Relaxed structures: Sn3PtSSe7

In Sn3PtSSe7, one Se atom in 14 (site 7 of 7) was replaced by Cl or Te. All runs used one cell of 24 atoms, in which the atoms and the lattice relaxed.

Sn3PtSSe7 (P1), relaxed in rev-vdW-DF2 (VASP):
24
Lattice="-1.6214 -3.8182 6.4045 1.614 -3.8168 -6.4055 12.0781 -1.897 -0.2599" pbc="T T T"
Pt 1.641 -3.819 -6.403
Se 11.75 -5.715 -5.048
Sn 7.278 -3.809 -4.913
Se 8.546 -5.72 -3.415
Se 5.115 -3.807 -3.218
Sn 6.372 -5.718 -1.718
Sn 6.376 -1.9 -1.718
Se 1.994 -3.82 -1.626
Se 11.027 -7.623 -1.542
Se 11.031 -3.806 -1.541
Se 7.709 -7.628 -0.298
Se 7.713 -3.811 -0.297
Pt 0.023 -3.819 0.002
Se 4.322 -5.718 0.076
Se 4.326 -1.9 0.076
S 0.993 -5.73 1.221
S 0.996 -1.912 1.221
Se 10.132 -5.716 1.357
Sn 5.66 -3.81 1.492
Se 6.928 -5.721 2.99
Sn -0.749 -5.729 3.161
Se 3.498 -3.808 3.187
Sn -0.745 -1.911 3.161
Se 0.376 -3.821 4.779

Sn3PtSSe7 (P1), relaxed in r2SCAN+rVV10 (VASP):
24
Lattice="-1.5967 -3.7804 6.3418 1.5946 -3.7801 -6.3421 12.4378 -1.8873 -0.1251" pbc="T T T"
Se 12.11 -5.667 -4.856
Sn 7.419 -3.779 -4.802
Se 8.687 -5.67 -3.335
Se 5.312 -3.779 -3.099
Sn 6.574 -5.67 -1.631
Se 1.979 -3.78 -1.621
Sn 6.575 -1.889 -1.631
Se 11.392 -7.557 -1.401
Se 11.393 -3.776 -1.401
Se 7.872 -7.56 -0.208
Se 7.873 -3.78 -0.208
Pt 0.025 -7.56 0.001
Pt 0.026 -3.78 0.002
Se 4.526 -5.669 0.12
Se 4.527 -1.889 0.12
S 1 -5.67 1.219
S 1.001 -1.89 1.219
Se 10.514 -5.667 1.486
Sn 5.823 -3.779 1.54
Se 7.091 -5.67 3.006
Sn -0.733 -5.67 3.132
Sn -0.732 -1.89 3.132
Se 3.717 -3.779 3.243
Se 0.383 -3.78 4.721

Cl substituting for Se (site 7 of 7) in Sn3PtSSe7 (P1), 1 in 14, relaxed in rev-vdW-DF2 (VASP):
24
Lattice="-1.625 -3.8285 6.4197 1.6209 -3.8113 -6.4105 12.1447 -1.9032 -0.251" pbc="T T T"
Pt 1.645 -3.815 -6.39
Se 11.817 -5.727 -5.031
Se 8.622 -5.705 -3.397
Se 5.188 -3.809 -3.218
Sn 6.363 -5.797 -1.788
Se 1.994 -3.814 -1.612
Se 11.103 -7.636 -1.511
Se 11.094 -3.819 -1.509
Se 7.779 -7.625 -0.297
Cl 7.698 -3.806 -0.297
Pt 0.03 -3.825 0.023
Se 4.403 -5.714 0.076
Se 4.408 -1.923 0.068
S 0.99 -5.739 1.248
S 0.997 -1.91 1.238
Se 10.202 -5.727 1.384
Sn 5.745 -7.637 1.503
Sn 5.653 -3.816 1.56
Se 6.999 -5.731 3.018
Se 3.434 -3.822 3.133
Sn -0.764 -5.741 3.186
Sn -0.744 -1.916 3.186
Sn 4.745 -5.649 4.629
Se 0.37 -3.833 4.817

Cl substituting for Se (site 7 of 7) in Sn3PtSSe7 (P1), 1 in 14, relaxed in r2SCAN+rVV10 (VASP):
24
Lattice="-1.6092 -3.7916 6.3545 1.6076 -3.7784 -6.347 12.4725 -1.8898 -0.1385" pbc="T T T"
Pt 1.627 -3.783 -6.33
Se 12.145 -5.681 -4.864
Se 8.753 -5.662 -3.332
Se 5.376 -3.777 -3.107
Sn 6.557 -5.744 -1.708
Se 1.974 -3.782 -1.607
Se 11.429 -7.572 -1.398
Se 11.42 -3.789 -1.397
Se 7.925 -7.561 -0.221
Cl 7.859 -3.773 -0.221
Pt 0.023 -3.79 0.02
Se 4.596 -5.661 0.109
Se 4.598 -1.906 0.103
S 0.989 -5.685 1.244
S 0.994 -1.894 1.237
Sn 5.896 -7.567 1.54
Se 10.543 -5.678 1.488
Sn 5.797 -3.781 1.595
Se 7.144 -5.673 3.019
Sn -0.756 -5.687 3.154
Se 3.636 -3.787 3.186
Sn -0.742 -1.899 3.154
Sn 4.95 -5.601 4.642
Se 0.365 -3.797 4.752

Te substituting for Se (site 7 of 7) in Sn3PtSSe7 (P1), 1 in 14, relaxed in rev-vdW-DF2 (VASP):
24
Lattice="-1.6334 -3.8353 6.4335 1.6293 -3.8337 -6.4335 12.1786 -1.9098 -0.2622" pbc="T T T"
Se 11.905 -5.72 -5.057
Sn 7.311 -3.829 -4.941
Se 8.546 -5.761 -3.44
Se 5.12 -3.829 -3.257
Sn 6.365 -5.757 -1.745
Sn 6.365 -1.901 -1.746
Se 2.031 -3.851 -1.619
Se 11.188 -3.826 -1.557
Se 11.158 -7.661 -1.537
Se 7.71 -7.665 -0.324
Te 7.938 -3.829 -0.265
Pt 0.054 -7.668 0.007
Pt 0.055 -3.837 0.007
Se 4.324 -5.755 0.077
Se 4.322 -1.905 0.075
S 1.03 -5.754 1.218
S 1.014 -1.92 1.232
Se 10.274 -5.769 1.378
Sn 5.645 -3.83 1.499
Se 6.916 -5.735 2.995
Sn -0.677 -5.754 3.195
Se 3.479 -3.828 3.192
Sn -0.735 -1.918 3.177
Se 0.399 -3.821 4.814

Te substituting for Se (site 7 of 7) in Sn3PtSSe7 (P1), 1 in 14, relaxed in r2SCAN+rVV10 (VASP):
24
Lattice="-1.601 -3.7973 6.3741 1.6027 -3.7972 -6.3735 12.5701 -1.9006 -0.1048" pbc="T T T"
Se 12.294 -5.681 -4.838
Sn 7.448 -3.8 -4.829
Se 8.694 -5.708 -3.361
Se 5.33 -3.8 -3.123
Sn 6.587 -5.709 -1.651
Sn 6.584 -1.89 -1.652
Se 2.014 -3.804 -1.613
Se 11.56 -7.595 -1.37
Se 11.579 -3.798 -1.382
Se 7.886 -7.597 -0.224
Te 8.119 -3.798 -0.162
Pt 0.062 -7.591 0.013
Pt 0.061 -3.798 0.012
Se 4.542 -5.704 0.12
Se 4.538 -1.897 0.119
S 1.039 -5.694 1.223
S 1.026 -1.898 1.232
Se 10.692 -5.714 1.537
Sn 5.822 -3.8 1.552
Se 7.092 -5.688 3.013
Sn -0.67 -5.695 3.167
Sn -0.708 -1.897 3.158
Se 3.718 -3.799 3.257
Se 0.412 -3.786 4.76
